Trigonal CdLa2MnO6 from first principles

CdLa2MnO6 was modelled from MgLa2MnO6 (R-3) by replacing Mg by Ca, then replacing Ca by Cd, then rearranging the Cd and La atoms into a pattern of space group R3.

How was it computed?
Structure relaxed by HSE06 in our DFT code. Relaxed separately: r2SCAN (our DFT code).

Computing times, on virtual CPUs of a shared AMD EPYC server
Method | k-points | One run
HSE06 (our DFT code) | 4×4×4 | 3.2 min on 8 CPUs
r2SCAN (our DFT code) | 4×4×4 | 2.1 min on 2 CPUs
r2SCAN+rVV10 (our DFT code) | 4×4×4 | 65 s on 2 CPUs
mBEEF (VASP) | 4×4×4 | not given
HISS (our DFT code) | 3×3×3 | 2.1 min on 4 CPUs
PBEsol+DMFT (w2dynamics) | 8×8×8 | not given
One run is the wall time to compute the 20-atom cell from scratch, at fixed geometry with those k-points, plus any analysis of its bands, orbitals and charges, which differs between methods. DMFT's k-points and times are for primitive cells, which can have fewer atoms, and one run covers its bands and all the iterations of its loop.

The formation energy's elemental references include antiferromagnetic fcc Mn. Bulk CdLa2MnO6 (R3 order with 57% unlike pairs) was computed with parallel spins. At its relaxed geometry under PBEsol, one antiparallel start ends within 15 meV per magnetic atom, so the true order is left open.

Where are the atoms?
{"space_group": "R3 (No. 146, hexagonal axes)", "abc_angstrom": [5.747, 5.747, 27.789], "angles": [90, 90, 120], "sites": [["O", "9b", 0.3071, 0.231, 0.2897], ["O", "9b", 0.6485, 0.0478, 0.1184], ["O", "9b", 0.0663, 0.3046, 0.2137], ["O", "9b", 0.3955, 0.0931, 0.0376], ["Cd", "3a", 0, 0, 0.012], ["La", "3a", 0, 0, 0.4932], ["Mn", "3a", 0, 0, 0.2507], ["Mn", "3a", 0, 0, 0.7475], ["Cd", "3a", 0, 0, 0.133], ["La", "3a", 0, 0, 0.6303], ["La", "3a", 0, 0, 0.3656], ["La", "3a", 0, 0, 0.8895]]}

What does the calculation predict?
Property | HSE06 | r2SCAN
Band gap (eV) | 3.56 | 2.61
Formation energy (eV/atom) | −2.469 | −2.714
Spin moment per atom (μB) | 0.30 | 0.30
Volume per atom (Å³) | 13.25 | 13.25

Local-orbital AM05 in the program SIESTA disagrees on the band gap, giving 1.67 eV. Dynamical mean-field theory (PBEsol+DMFT in w2dynamics; U = 6.8 eV and J = 0.76 eV on Mn d; a static U of 8 eV on O p; no 4f states) describes the paramagnet at 600 K. Such results depend on U and J. The paramagnet is an insulator, but the Monte Carlo doesn't settle the size of its gap. It has unscreened d moments of up to 3.0 μB.

What is known of its stability?
At 0 K, the machine-learned potential MACE-MPA-0 finds a vibration that is very soft or unstable. In HSE06 another ordering, of space group R-3, lies 62 meV/atom lower.